Ga2ReO6 (P42/mnm)

Ga2ReO6 was derived from Ga2WO6 (P42/mnm) by replacing W by Re.

How was it computed?
The geometry is from PBE (VASP, 520 eV cutoff) under symmetry constraints. Single-point runs followed with PBEsol (GPAW). Values from the machine-learned potential MACE-MPA-0 follow a separate relaxation.

Computing times, on virtual CPUs of a shared server
Method | k-points | One run
PBE (VASP) | 7×7×4 | not given
PBEsol (GPAW) | 7×7×4 | 3.4 min on 8 CPUs
MACE-MPA-0 | n/a | under 1 s on 1 CPU
One run is the wall time to compute the 18-atom cell from scratch, at fixed geometry with those k-points, plus any analysis of its bands, orbitals and charges, which differs between methods.

The density of states is a broadened average over interpolated bands, and can be 20% or more from the value at the Fermi level itself. PBE often misses the gap of magnetic compounds like this one. Bulk Ga2ReO6 was computed with parallel spins. At its relaxed geometry under PBE, one antiparallel start ends about 50 meV per magnetic atom lower, so the moment, gap and stability given are not the ground state's.

Where are the atoms?
The crystal is tetragonal (P42/mnm). Its primitive cell in extended XYZ format, in Å:
18
Lattice="0 0 4.5874 -4.5874 0 0 0 -9.1713 0" pbc="T T T"
O -3.181 -1.485 3.181
O -3.181 -7.686 3.181
O -3.233 -4.586 3.233
O -0.939 0 3.648
O -0.888 -3.1 3.7
O -0.888 -6.071 3.7
O -3.7 -3.1 0.888
O -3.7 -6.071 0.888
O -3.648 0 0.939
O -1.354 -4.586 1.354
O -1.406 -1.485 1.406
O -1.406 -7.686 1.406
Ga -2.294 -3.065 2.294
Ga -2.294 -6.106 2.294
Ga 0 -1.52 0
Ga 0 -7.651 0
Re -2.294 0 2.294
Re 0 -4.586 0

What is known of its stability?
At 0 K, MACE-MPA-0 finds it unstable, with imaginary vibration at the zone centre (down to 258i cm⁻¹).

What does the calculation predict?
Property | PBE | MACE-MPA-0 | PBEsol
Formation energy (eV/atom) | −1.630 | n/a | n/a
Spin moment per atom (μB) | 0.09 | n/a | 0.06
Volume per atom (Å³) | 10.72 | 10.73 | n/a
Density of states within 0.4 eV of E_F (states/eV per atom) | 0.17 | n/a | 0.22

It has no band gap in PBE, and the states at the Fermi level are mainly Re d and O p.